Relaxed structures: V5Ni

In V5Ni, every Ni atom was replaced by Fe or Pt. Each began in the structure of V5Ni, and the atoms and the lattice relaxed within its symmetry.

V5Ni (Cmmm), relaxed in r2SCAN+rVV10:
{"group": "Cmmm", "cell": {"a": 4.217, "b": 12.048, "c": 2.972}, "sites": [["Ni", "2c", 0, 0.5, 0.5], ["V", "2a", 0, 0, 0], ["V", "4i", 0, 0.3314, 0], ["V", "4j", 0, 0.1631, 0.5]]}

V5Pt (Cmmm), relaxed in r2SCAN+rVV10:
{"group": "Cmmm", "cell": {"a": 4.315, "b": 12.294, "c": 3.018}, "sites": [["Pt", "2c", 0, 0.5, 0.5], ["V", "2a", 0, 0, 0], ["V", "4i", 0, 0.3251, 0], ["V", "4j", 0, 0.1646, 0.5]]}

V5Pt (Cmmm), held on the lattice of V5Ni, relaxed in r2SCAN:
{"group": "Cmmm", "cell": {"a": 4.231, "b": 12.076, "c": 2.98}, "sites": [["Pt", "2c", 0, 0.5, 0.5], ["V", "2a", 0, 0, 0], ["V", "4i", 0, 0.3249, 0], ["V", "4j", 0, 0.1643, 0.5]]}

V5Pt (Cmmm), held on the lattice of V5Ni, relaxed in PBEsol:
{"group": "Cmmm", "cell": {"a": 4.174, "b": 12.049, "c": 2.967}, "sites": [["Pt", "2c", 0, 0.5, 0.5], ["V", "2a", 0, 0, 0], ["V", "4i", 0, 0.3251, 0], ["V", "4j", 0, 0.1642, 0.5]]}

V5Pt (Cmmm), held on the lattice of V5Ni, relaxed in r2SCAN+rVV10:
{"group": "Cmmm", "cell": {"a": 4.217, "b": 12.049, "c": 2.971}, "sites": [["Pt", "2c", 0, 0.5, 0.5], ["V", "2a", 0, 0, 0], ["V", "4i", 0, 0.3249, 0], ["V", "4j", 0, 0.1643, 0.5]]}

V5Pt (Cmmm), held on the lattice of V5Ni, relaxed in HSE06:
{"group": "Cmmm", "cell": {"a": 4.31, "b": 11.849, "c": 2.944}, "sites": [["Pt", "2c", 0, 0.5, 0.5], ["V", "2a", 0, 0, 0], ["V", "4i", 0, 0.3228, 0], ["V", "4j", 0, 0.1639, 0.5]]}
